Monoclinic Sc2SbAsSe6 from first principles

Sc2SbAsSe6 was built from ScBiSe3 (P21/m) by replacing Bi by As, then replacing 50% of the As by Sb in an ordered pattern.

PBEsol: plane-wave DFT (our DFT code), gave the structure
HSE06: hybrid DFT (our DFT code), at the PBEsol geometry
PET-OMat-S: machine-learned potential, relaxed for itself

Computing times, on virtual CPUs of a shared AMD EPYC server
Method | k-points | One run
PBEsol (our DFT code) | 4×7×3 | 74 s on 1 CPU
r2SCAN (our DFT code) | 4×7×3 | 53 s on 1 CPU
DD-RSH-CAM (VASP) | 2×4×2 | not given
HSE06 (our DFT code) | 3×4×2 | 88 s on 2 CPUs
PET-OMat-S | n/a | under 1 s on 1 CPU
One run is the wall time to compute the 10-atom cell from scratch, at fixed geometry with those k-points, plus any analysis of its bands, orbitals and charges, which differs between methods. One run of DD-RSH-CAM (VASP) leaves out the run for its permittivity. Semilocal runs correct the energies, forces and stresses of HSE06 (our DFT code) for a coarse k-mesh, and a single run's time leaves them out.

Spin-orbit coupling is left out of the properties listed below, though the crystal holds Sb. The HSE06 k-mesh is coarse, which can put its gap about 0.05 eV off.

The crystal is monoclinic (Pm). Its primitive cell in POSCAR format:
Sc2SbAsSe6
1.0
6.6541 0 0.0892
0 3.8392 0
-2.2549 0 9.7514
Sc Se Sb As
2 6 1 1
Direct
0.27 0.75 0.5207
0.7376 0.25 0.4944
0.5296 0.75 0.344
0.4784 0.25 0.6702
0.7375 0.75 0.9823
0.2447 0.25 0.9809
0.9626 0.75 0.657
0.046 0.25 0.361
0.1362 0.75 0.1441
0.8573 0.25 0.8454

Sc has 6 Se at 2.64 to 2.75 Å; Sb has 6 Se at 2.72 to 3.05 Å; As has 6 Se at 2.58 to 2.88 Å.

Property | PBEsol | HSE06 | PET-OMat-S
Band gap (eV) | 0.55 | 1.10 | n/a
Formation energy (eV/atom) | −0.921 | n/a | −0.915
Volume per atom (Å³) | 24.99 | n/a | 26.47
Bulk modulus (GPa) | 35 | n/a | 31
Harmonic-mean electron mass (m_e) | 0.809 | 0.763 | n/a
Harmonic-mean hole mass (m_e) | 0.43 | 0.41 | n/a

In PBEsol the gap is indirect; the valence edge is mainly Se p.

At 0 K, PBEsol finds no imaginary vibration at the zone centre. Its PBEsol energy of mixing from ScAsSe3 and ScSbSe3 in the P21/m structure is +3 meV/atom.